Relaxed structures: CsLiSnBr4Cl2

Biaxial strain was applied to CsLiSnBr4Cl2 in the (001) plane. Positive strain is tensile. Indices refer to the conventional cell of the ordered crystal (C2). The atoms and the rest of the lattice relaxed, so that the only stress is the imposed one.

CsLiSnBr4Cl2 (C2), relaxed in SG4 (VASP):
{"group": "C2", "cell": {"a": 6.757, "b": 11.875, "c": 8.043, "beta": 92.31}, "sites": [["Br", "4c", 0.1181, 0.5026, 0.3073], ["Br", "4c", 0.1602, 0.8126, 0.307], ["Cl", "4c", 0.1842, 0.178, 0.3343], ["Cs", "2a", 0, 0.027, 0], ["Li", "2b", 0, 0.3224, 0.5], ["Sn", "2b", 0, 0.6643, 0.5]]}

CsLiSnBr4Cl2 (C2), relaxed in WC (SIESTA):
{"group": "C2", "cell": {"a": 6.704, "b": 11.811, "c": 7.944, "beta": 92.62}, "sites": [["Br", "4c", 0.115, 0.4994, 0.2999], ["Br", "4c", 0.1608, 0.8138, 0.3005], ["Cl", "4c", 0.1755, 0.1782, 0.3315], ["Cs", "2a", 0, 0.0283, 0], ["Li", "2b", 0, 0.325, 0.5], ["Sn", "2b", 0, 0.6638, 0.5]]}

CsLiSnBr4Cl2 (C2), -1% biaxial strain in the (001) plane, relaxed in HSE06 (our DFT code):
{"group": "C2", "cell": {"a": 6.752, "b": 11.881, "c": 8.117, "beta": 92.41}, "sites": [["Br", "4c", 0.1176, 0.5035, 0.3081], ["Br", "4c", 0.1568, 0.8122, 0.3075], ["Cl", "4c", 0.1836, 0.1774, 0.3369], ["Cs", "2a", 0, 0.0282, 0], ["Li", "2b", 0, 0.3216, 0.5], ["Sn", "2b", 0, 0.6641, 0.5]]}

CsLiSnBr4Cl2 (C2), -1% biaxial strain in the (001) plane, relaxed in PBEsol (our DFT code):
{"group": "C2", "cell": {"a": 6.629, "b": 11.655, "c": 8.032, "beta": 92.46}, "sites": [["Br", "4c", 0.1218, 0.5002, 0.3063], ["Br", "4c", 0.1599, 0.8155, 0.3058], ["Cl", "4c", 0.1777, 0.1769, 0.3339], ["Cs", "2a", 0, 0.0275, 0], ["Li", "2b", 0, 0.3232, 0.5], ["Sn", "2b", 0, 0.664, 0.5]]}

CsLiSnBr4Cl2 (C2), -1% biaxial strain in the (001) plane, relaxed in r2SCAN (our DFT code):
{"group": "C2", "cell": {"a": 6.679, "b": 11.767, "c": 8.156, "beta": 92.77}, "sites": [["Br", "4c", 0.1205, 0.5018, 0.3081], ["Br", "4c", 0.1545, 0.8146, 0.3073], ["Cl", "4c", 0.1778, 0.1756, 0.338], ["Cs", "2a", 0, 0.0292, 0], ["Li", "2b", 0, 0.3232, 0.5], ["Sn", "2b", 0, 0.6638, 0.5]]}

CsLiSnBr4Cl2 (C2), -1% biaxial strain in the (001) plane, relaxed in SG4 (VASP):
{"group": "C2", "cell": {"a": 6.688, "b": 11.753, "c": 8.112, "beta": 92.36}, "sites": [["Br", "4c", 0.1208, 0.5014, 0.3088], ["Br", "4c", 0.1598, 0.8141, 0.3082], ["Cl", "4c", 0.1814, 0.1771, 0.3354], ["Cs", "2a", 0, 0.028, 0], ["Li", "2b", 0, 0.3227, 0.5], ["Sn", "2b", 0, 0.6641, 0.5]]}

CsLiSnBr4Cl2 (C2), -2% biaxial strain in the (001) plane, relaxed in HSE06 (our DFT code):
{"group": "C2", "cell": {"a": 6.684, "b": 11.761, "c": 8.187, "beta": 92.45}, "sites": [["Br", "4c", 0.1204, 0.5024, 0.3097], ["Br", "4c", 0.1567, 0.8136, 0.3088], ["Cl", "4c", 0.1812, 0.1765, 0.3377], ["Cs", "2a", 0, 0.0292, 0], ["Li", "2b", 0, 0.3221, 0.5], ["Sn", "2b", 0, 0.6639, 0.5]]}

CsLiSnBr4Cl2 (C2), -2% biaxial strain in the (001) plane, relaxed in PBEsol (our DFT code):
{"group": "C2", "cell": {"a": 6.562, "b": 11.538, "c": 8.105, "beta": 92.52}, "sites": [["Br", "4c", 0.1251, 0.4993, 0.308], ["Br", "4c", 0.1592, 0.817, 0.3071], ["Cl", "4c", 0.175, 0.1758, 0.3349], ["Cs", "2a", 0, 0.0285, 0], ["Li", "2b", 0, 0.3234, 0.5], ["Sn", "2b", 0, 0.6638, 0.5]]}

CsLiSnBr4Cl2 (C2), -2% biaxial strain in the (001) plane, relaxed in r2SCAN (our DFT code):
{"group": "C2", "cell": {"a": 6.612, "b": 11.648, "c": 8.228, "beta": 92.86}, "sites": [["Br", "4c", 0.1232, 0.5008, 0.3095], ["Br", "4c", 0.1539, 0.816, 0.3085], ["Cl", "4c", 0.1751, 0.1746, 0.3389], ["Cs", "2a", 0, 0.0301, 0], ["Li", "2b", 0, 0.3235, 0.5], ["Sn", "2b", 0, 0.6635, 0.5]]}

CsLiSnBr4Cl2 (C2), -2% biaxial strain in the (001) plane, relaxed in SG4 (VASP):
{"group": "C2", "cell": {"a": 6.62, "b": 11.635, "c": 8.178, "beta": 92.43}, "sites": [["Br", "4c", 0.1236, 0.5004, 0.3101], ["Br", "4c", 0.1593, 0.8156, 0.3093], ["Cl", "4c", 0.1786, 0.176, 0.3363], ["Cs", "2a", 0, 0.029, 0], ["Li", "2b", 0, 0.3231, 0.5], ["Sn", "2b", 0, 0.6639, 0.5]]}

CsLiSnBr4Cl2 (C2), -3% biaxial strain in the (001) plane, relaxed in HSE06 (our DFT code):
{"group": "C2", "cell": {"a": 6.616, "b": 11.641, "c": 8.255, "beta": 92.51}, "sites": [["Br", "4c", 0.1231, 0.5013, 0.311], ["Br", "4c", 0.1562, 0.815, 0.3098], ["Cl", "4c", 0.1785, 0.1755, 0.3386], ["Cs", "2a", 0, 0.0303, 0], ["Li", "2b", 0, 0.3225, 0.5], ["Sn", "2b", 0, 0.6637, 0.5]]}

CsLiSnBr4Cl2 (C2), -3% biaxial strain in the (001) plane, relaxed in PBEsol (our DFT code):
{"group": "C2", "cell": {"a": 6.495, "b": 11.42, "c": 8.177, "beta": 92.6}, "sites": [["Br", "4c", 0.1281, 0.4984, 0.3093], ["Br", "4c", 0.1584, 0.8186, 0.3083], ["Cl", "4c", 0.1721, 0.1746, 0.3358], ["Cs", "2a", 0, 0.0296, 0], ["Li", "2b", 0, 0.3236, 0.5], ["Sn", "2b", 0, 0.6636, 0.5]]}

CsLiSnBr4Cl2 (C2), -3% biaxial strain in the (001) plane, relaxed in r2SCAN (our DFT code):
{"group": "C2", "cell": {"a": 6.544, "b": 11.529, "c": 8.298, "beta": 92.96}, "sites": [["Br", "4c", 0.1258, 0.4999, 0.3107], ["Br", "4c", 0.1533, 0.8174, 0.3096], ["Cl", "4c", 0.1723, 0.1736, 0.3397], ["Cs", "2a", 0, 0.0312, 0], ["Li", "2b", 0, 0.3237, 0.5], ["Sn", "2b", 0, 0.6633, 0.5]]}

CsLiSnBr4Cl2 (C2), -3% biaxial strain in the (001) plane, relaxed in SG4 (VASP):
{"group": "C2", "cell": {"a": 6.553, "b": 11.516, "c": 8.244, "beta": 92.48}, "sites": [["Br", "4c", 0.1266, 0.4994, 0.3113], ["Br", "4c", 0.1587, 0.8171, 0.3103], ["Cl", "4c", 0.1759, 0.175, 0.3371], ["Cs", "2a", 0, 0.0301, 0], ["Li", "2b", 0, 0.3234, 0.5], ["Sn", "2b", 0, 0.6637, 0.5]]}

CsLiSnBr4Cl2 (C2), -3% biaxial strain in the (001) plane, relaxed in WC (SIESTA):
{"group": "C2", "cell": {"a": 6.503, "b": 11.454, "c": 8.188, "beta": 92.95}, "sites": [["Br", "4c", 0.126, 0.4967, 0.3057], ["Br", "4c", 0.1575, 0.8193, 0.3058], ["Cl", "4c", 0.1665, 0.174, 0.335], ["Cs", "2a", 0, 0.0317, 0], ["Li", "2b", 0, 0.3252, 0.5], ["Sn", "2b", 0, 0.6631, 0.5]]}

CsLiSnBr4Cl2 (C2), -3% biaxial strain in the (001) plane, other dimensions held, relaxed in HSE06 (our DFT code):
{"group": "C2", "cell": {"a": 6.616, "b": 11.641, "c": 8.047, "beta": 92.33}, "sites": [["Br", "4c", 0.1203, 0.5007, 0.306], ["Br", "4c", 0.1572, 0.8141, 0.3043], ["Cl", "4c", 0.1786, 0.1765, 0.3363], ["Cs", "2a", 0, 0.03, 0], ["Li", "2b", 0, 0.3235, 0.5], ["Sn", "2b", 0, 0.6638, 0.5]]}

CsLiSnBr4Cl2 (C2), -3% biaxial strain in the (001) plane, other dimensions held, relaxed in PBEsol (our DFT code):
{"group": "C2", "cell": {"a": 6.495, "b": 11.42, "c": 7.956, "beta": 92.34}, "sites": [["Br", "4c", 0.125, 0.4978, 0.3039], ["Br", "4c", 0.1601, 0.8174, 0.3023], ["Cl", "4c", 0.1727, 0.1759, 0.3333], ["Cs", "2a", 0, 0.0295, 0], ["Li", "2b", 0, 0.3245, 0.5], ["Sn", "2b", 0, 0.6637, 0.5]]}

CsLiSnBr4Cl2 (C2), -3% biaxial strain in the (001) plane, other dimensions held, relaxed in r2SCAN (our DFT code):
{"group": "C2", "cell": {"a": 6.544, "b": 11.529, "c": 8.08, "beta": 92.61}, "sites": [["Br", "4c", 0.1234, 0.4992, 0.3056], ["Br", "4c", 0.1549, 0.8164, 0.3038], ["Cl", "4c", 0.1731, 0.1747, 0.3374], ["Cs", "2a", 0, 0.0314, 0], ["Li", "2b", 0, 0.3247, 0.5], ["Sn", "2b", 0, 0.6634, 0.5]]}

CsLiSnBr4Cl2 (C2), -3% biaxial strain in the (001) plane, other dimensions held, relaxed in SG4 (VASP):
{"group": "C2", "cell": {"a": 6.553, "b": 11.516, "c": 8.044, "beta": 92.24}, "sites": [["Br", "4c", 0.1246, 0.499, 0.3068], ["Br", "4c", 0.1604, 0.8163, 0.3052], ["Cl", "4c", 0.1765, 0.176, 0.3346], ["Cs", "2a", 0, 0.0296, 0], ["Li", "2b", 0, 0.324, 0.5], ["Sn", "2b", 0, 0.6638, 0.5]]}
